Relaxed structures: MgCu4Sn

One point defect at a time was put into MgCu4Sn: Mg vacancy; Sn vacancy. The perfect cell has 24 atoms. Its lattice was held, and the atoms relaxed.

A neutral Mg vacancy in MgCu4Sn (F-43m), 24-atom cell, relaxed in PBEsol (GPAW):
{"group": "P-43m", "cell": {"a": 6.98}, "sites": [["Cu", "4e", 0.1244, 0.1244, 0.1244], ["Cu", "12i", 0.1235, 0.373, 0.373], ["Mg", "3d", 0, 0, 0.5], ["Sn", "4e", 0.2648, 0.2648, 0.7352]]}

A neutral Sn vacancy in MgCu4Sn (F-43m), 24-atom cell, relaxed in PBEsol (GPAW):
{"group": "P-43m", "cell": {"a": 6.98}, "sites": [["Cu", "4e", 0.3765, 0.3765, 0.3765], ["Cu", "12i", 0.1272, 0.1272, 0.3792], ["Mg", "4e", 0.2255, 0.2255, 0.7745], ["Sn", "3c", 0, 0.5, 0.5]]}
